Relaxed structures: La8Rh5Co

In La8Rh5Co, one Rh atom in 10 (site 1 of 2) was replaced by Mn or Ru. All runs used one cell of 28 atoms, in which the atoms and the lattice relaxed.

La8Rh5Co (I-4), relaxed in HSE12:
{"group": "I-4", "cell": {"a": 8.916, "c": 9.06}, "sites": [["Co", "2a", 0, 0, 0], ["La", "8g", 0.0502, 0.7053, 0.0704], ["La", "8g", 0.0521, 0.8027, 0.6759], ["Rh", "2d", 0, 0.5, 0.75], ["Rh", "8g", 0.1232, 0.7503, 0.376]]}

Mn substituting for Rh (site 1 of 2) in La8Rh5Co (I-4), 1 in 10, spin-polarized, relaxed in r2SCAN:
{"group": "P-4", "cell": {"a": 8.974, "c": 9.009}, "sites": [["Co", "2g", 0, 0.5, 0.2559], ["La", "4h", 0.0508, 0.2027, 0.3198], ["La", "4h", 0.0558, 0.301, 0.926], ["La", "4h", 0.1805, 0.5653, 0.575], ["La", "4h", 0.2912, 0.5499, 0.1773], ["Mn", "1d", 0.5, 0.5, 0.5], ["Rh", "1a", 0, 0, 0], ["Rh", "4h", 0.1439, 0.2537, 0.6266], ["Rh", "4h", 0.2491, 0.6225, 0.8704]]}

Mn substituting for Rh (site 1 of 2) in La8Rh5Co (I-4), 1 in 10, spin-polarized, relaxed in PBEsol:
{"group": "P-4", "cell": {"a": 8.787, "c": 8.839}, "sites": [["Co", "2g", 0, 0.5, 0.2522], ["La", "4h", 0.0571, 0.1979, 0.3165], ["La", "4h", 0.0582, 0.3071, 0.9312], ["La", "4h", 0.1857, 0.5631, 0.5674], ["La", "4h", 0.2982, 0.5566, 0.1822], ["Mn", "1d", 0.5, 0.5, 0.5], ["Rh", "1a", 0, 0, 0], ["Rh", "4h", 0.1304, 0.2514, 0.626], ["Rh", "4h", 0.2511, 0.6213, 0.8724]]}

Mn substituting for Rh (site 1 of 2) in La8Rh5Co (I-4), 1 in 10, spin-polarized, relaxed in HSE12 (doubtful):
{"group": "P-4", "cell": {"a": 9.229, "c": 8.922}, "sites": [["Co", "2g", 0, 0.5, 0.2628], ["La", "4h", 0.0498, 0.294, 0.9242], ["La", "4h", 0.0535, 0.1864, 0.3287], ["La", "4h", 0.1807, 0.5664, 0.5842], ["La", "4h", 0.3083, 0.5638, 0.1657], ["Mn", "1d", 0.5, 0.5, 0.5], ["Rh", "1a", 0, 0, 0], ["Rh", "4h", 0.1403, 0.2526, 0.6229], ["Rh", "4h", 0.2557, 0.6361, 0.8744]]}

Mn substituting for Rh (site 1 of 2) in La8Rh5Co (I-4), 1 in 10, spin-polarized, relaxed in HSE06 (doubtful):
{"group": "P-4", "cell": {"a": 9.205, "c": 8.908}, "sites": [["Co", "2g", 0, 0.5, 0.2631], ["La", "4h", 0.0506, 0.2952, 0.9247], ["La", "4h", 0.054, 0.1864, 0.3275], ["La", "4h", 0.1806, 0.5675, 0.5826], ["La", "4h", 0.3084, 0.5641, 0.1672], ["Mn", "1d", 0.5, 0.5, 0.5], ["Rh", "1a", 0, 0, 0], ["Rh", "4h", 0.1408, 0.2532, 0.6229], ["Rh", "4h", 0.2557, 0.6358, 0.8742]]}

Ru substituting for Rh (site 1 of 2) in La8Rh5Co (I-4), 1 in 10, relaxed in r2SCAN:
{"group": "P-4", "cell": {"a": 8.879, "c": 9.066}, "sites": [["Co", "2g", 0, 0.5, 0.2435], ["La", "4h", 0.0524, 0.203, 0.3195], ["La", "4h", 0.0545, 0.3049, 0.9289], ["La", "4h", 0.2002, 0.552, 0.5714], ["La", "4h", 0.2984, 0.5528, 0.1821], ["Rh", "1a", 0, 0, 0], ["Rh", "4h", 0.1175, 0.2467, 0.6284], ["Rh", "4h", 0.2493, 0.6268, 0.8766], ["Ru", "1d", 0.5, 0.5, 0.5]]}

Ru substituting for Rh (site 1 of 2) in La8Rh5Co (I-4), 1 in 10, relaxed in PBEsol:
{"group": "P-4", "cell": {"a": 8.745, "c": 8.883}, "sites": [["Co", "2g", 0, 0.5, 0.2424], ["La", "4h", 0.0561, 0.199, 0.3159], ["La", "4h", 0.0589, 0.3085, 0.9331], ["La", "4h", 0.1959, 0.5564, 0.5679], ["La", "4h", 0.3031, 0.556, 0.1862], ["Rh", "1a", 0, 0, 0], ["Rh", "4h", 0.1181, 0.2475, 0.6275], ["Rh", "4h", 0.2491, 0.6253, 0.8773], ["Ru", "1d", 0.5, 0.5, 0.5]]}

Ru substituting for Rh (site 1 of 2) in La8Rh5Co (I-4), 1 in 10, relaxed in HSE12:
{"group": "P-4", "cell": {"a": 8.885, "c": 9.086}, "sites": [["Co", "2g", 0, 0.5, 0.2459], ["La", "4h", 0.0511, 0.205, 0.3201], ["La", "4h", 0.0526, 0.3036, 0.9269], ["La", "4h", 0.2015, 0.5501, 0.5724], ["La", "4h", 0.2964, 0.5511, 0.1814], ["Rh", "1a", 0, 0, 0], ["Rh", "4h", 0.1161, 0.2466, 0.6277], ["Rh", "4h", 0.2486, 0.6248, 0.8773], ["Ru", "1d", 0.5, 0.5, 0.5]]}

Ru substituting for Rh (site 1 of 2) in La8Rh5Co (I-4), 1 in 10, relaxed in HSE06:
{"group": "P-4", "cell": {"a": 8.884, "c": 9.067}, "sites": [["Co", "2g", 0, 0.5, 0.2445], ["La", "4h", 0.0517, 0.204, 0.3197], ["La", "4h", 0.0536, 0.3041, 0.9279], ["La", "4h", 0.2009, 0.551, 0.5719], ["La", "4h", 0.2976, 0.5518, 0.1819], ["Rh", "1a", 0, 0, 0], ["Rh", "4h", 0.1167, 0.2467, 0.6276], ["Rh", "4h", 0.2487, 0.6258, 0.8773], ["Ru", "1d", 0.5, 0.5, 0.5]]}
